Relaxed structures: MoCo3Si4

Biaxial strain was applied to MoCo3Si4 in the (10-10) plane. Positive strain is tensile. Indices refer to the conventional cell of the ordered crystal (R3). On the cubic axes of the simpler crystal in which Co and Mo aren't told apart, (10-10) is of the type {211}. The atoms and the rest of the lattice relaxed, so that the only stress is the imposed one.

MoCo3Si4 (R3), relaxed in PBEsol (VASP):
{"group": "R3", "cell": {"a": 6.371, "c": 7.993}, "sites": [["Co", "9b", 0.0991, 0.6852, 0.0456], ["Mo", "3a", 0, 0, 0.8639], ["Si", "3a", 0, 0, 0.1662], ["Si", "9b", 0.0371, 0.2585, 0.611]]}

MoCo3Si4 (R3), -3% biaxial strain in the (10-10) plane, relaxed in r2SCAN (VASP):
8
Lattice="-0.0025 -2.6061 3.7922 -3.0914 -2.5856 -1.8797 3.094 -2.5857 -1.8841" pbc="T T T"
Co -0.652 -4.831 -1.437
Si 0.907 -3.038 -1.252
Si -1.503 -3.033 -0.175
Si -0.012 -6.47 0.029
Mo 0.012 -1.064 -0.015
Co 1.52 -4.82 0.121
Co -0.85 -4.832 1.354
Si 0.578 -3.023 1.489

MoCo3Si4 (R3), -3% biaxial strain in the (10-10) plane, relaxed in PBEsol (VASP):
8
Lattice="-0.003 -2.5969 3.7932 -3.0883 -2.578 -1.8809 3.0914 -2.5781 -1.8862" pbc="T T T"
Co -0.652 -4.815 -1.453
Si 0.908 -3.027 -1.26
Si -1.505 -3.024 -0.173
Si -0.011 -6.448 0.028
Mo 0.014 -1.066 -0.016
Co 1.526 -4.803 0.125
Co -0.859 -4.817 1.361
Si 0.581 -3.012 1.494

MoCo3Si4 (R3), -1.5% biaxial strain in the (10-10) plane, relaxed in r2SCAN (VASP):
8
Lattice="-0.0007 -2.6399 3.7335 -3.1402 -2.6289 -1.8584 3.1409 -2.6289 -1.8596" pbc="T T T"
Co -0.669 -4.905 -1.403
Si 0.923 -3.079 -1.229
Si -1.516 -3.076 -0.194
Si -0.003 -6.579 0.018
Mo 0.004 -1.073 -0.009
Co 1.533 -4.901 0.108
Co -0.851 -4.905 1.317
Si 0.579 -3.072 1.454

MoCo3Si4 (R3), -1.5% biaxial strain in the (10-10) plane, relaxed in PBEsol (VASP):
8
Lattice="-0.0007 -2.631 3.732 -3.1373 -2.621 -1.8583 3.138 -2.621 -1.8596" pbc="T T T"
Co -0.667 -4.889 -1.418
Si 0.923 -3.068 -1.236
Si -1.519 -3.065 -0.19
Si -0.004 -6.558 0.016
Mo 0.005 -1.076 -0.009
Co 1.54 -4.885 0.114
Co -0.862 -4.89 1.322
Si 0.584 -3.061 1.456

MoCo3Si4 (R3), +1.5% biaxial strain in the (10-10) plane, relaxed in r2SCAN (VASP):
8
Lattice="-0.0008 -2.7037 3.632 -3.2358 -2.7173 -1.8252 3.2366 -2.7173 -1.8267" pbc="T T T"
Co -0.719 -5.056 -1.37
Si 0.964 -3.162 -1.21
Si -1.525 -3.168 -0.221
Si 0.001 -6.789 -0.026
Mo 0 -1.093 0.012
Co 1.549 -5.056 0.076
Co -0.852 -5.057 1.263
Si 0.582 -3.172 1.397

MoCo3Si4 (R3), +1.5% biaxial strain in the (10-10) plane, relaxed in PBEsol (VASP):
8
Lattice="-0.0011 -2.6958 3.6273 -3.2327 -2.7084 -1.8219 3.2338 -2.7084 -1.8239" pbc="T T T"
Co -0.712 -5.039 -1.38
Si 0.962 -3.15 -1.214
Si -1.532 -3.155 -0.217
Si 0.001 -6.77 -0.024
Mo -0.002 -1.099 0.013
Co 1.559 -5.04 0.087
Co -0.866 -5.039 1.264
Si 0.59 -3.159 1.399

MoCo3Si4 (R3), +3% biaxial strain in the (10-10) plane, relaxed in r2SCAN (VASP):
8
Lattice="-0.0037 -2.7319 3.5807 -3.2822 -2.7633 -1.8105 3.2858 -2.7633 -1.8171" pbc="T T T"
Co -0.754 -5.132 -1.366
Si 0.989 -3.201 -1.212
Si -1.519 -3.218 -0.232
Si -0.002 -6.891 -0.065
Mo 0.002 -1.103 0.03
Co 1.55 -5.127 0.055
Co -0.851 -5.136 1.233
Si 0.584 -3.226 1.37

MoCo3Si4 (R3), +3% biaxial strain in the (10-10) plane, relaxed in PBEsol (VASP):
8
Lattice="-0.0047 -2.7244 3.5749 -3.2786 -2.7541 -1.8053 3.2834 -2.7541 -1.8138" pbc="T T T"
Co -0.743 -5.115 -1.375
Si 0.985 -3.19 -1.214
Si -1.528 -3.202 -0.228
Si 0 -6.874 -0.06
Mo -0.003 -1.11 0.03
Co 1.561 -5.111 0.066
Co -0.866 -5.115 1.232
Si 0.594 -3.212 1.372

MoCo3Si4 (R3), +3% biaxial strain in the (10-10) plane, other dimensions held, relaxed in r2SCAN (VASP):
8
Lattice="0 -2.7528 3.6816 -3.284 -2.7528 -1.8408 3.284 -2.7528 -1.8408" pbc="T T T"
Co -0.761 -5.142 -1.352
Si 0.993 -3.204 -1.208
Si -1.538 -3.214 -0.233
Si -0.001 -6.883 -0.011
Mo 0.001 -1.093 0.016
Co 1.566 -5.137 0.06
Co -0.83 -5.143 1.304
Si 0.572 -3.217 1.425

MoCo3Si4 (R3), +3% biaxial strain in the (10-10) plane, other dimensions held, relaxed in PBEsol (VASP):
8
Lattice="0 -2.7442 3.6782 -3.281 -2.7442 -1.8391 3.281 -2.7442 -1.8391" pbc="T T T"
Co -0.752 -5.124 -1.367
Si 0.989 -3.192 -1.216
Si -1.547 -3.2 -0.228
Si -0.001 -6.865 -0.01
Mo -0.001 -1.101 0.016
Co 1.577 -5.121 0.073
Co -0.848 -5.124 1.304
Si 0.583 -3.203 1.429
